Relaxed structures: Sr2TiSnO6

In Sr2TiSnO6, every Sr atom was replaced by Ca, Ba or Pb. Each began in the structure of Sr2TiSnO6, and the atoms and the lattice relaxed within its symmetry.

Ca2TiSnO6 (I4/m), unstable to distortion according to a learned potential, relaxed in LDA (VASP):
{"group": "I4/m", "cell": {"a": 5.401, "c": 7.875}, "sites": [["Ca", "4d", 0, 0.5, 0.25], ["O", "4e", 0, 0, 0.2439], ["O", "8h", 0.1737, 0.313, 0], ["Sn", "2b", 0, 0, 0.5], ["Ti", "2a", 0, 0, 0]]}

Pb2TiSnO6 (I4/m), relaxed in LDA (VASP):
{"group": "I4/m", "cell": {"a": 5.569, "c": 8.013}, "sites": [["O", "4e", 0, 0, 0.2437], ["O", "8h", 0.2031, 0.2839, 0], ["Pb", "4d", 0, 0.5, 0.25], ["Sn", "2b", 0, 0, 0.5], ["Ti", "2a", 0, 0, 0]]}

Ba2TiSnO6 (I4/mmm), held on the lattice of Sr2TiSnO6, relaxed in LDA (VASP):
{"group": "I4/mmm", "cell": {"a": 5.531, "c": 7.967}, "sites": [["Ba", "4d", 0, 0.5, 0.25], ["O", "4e", 0, 0, 0.2437], ["O", "8h", 0.2435, 0.2435, 0], ["Sn", "2b", 0, 0, 0.5], ["Ti", "2a", 0, 0, 0]]}
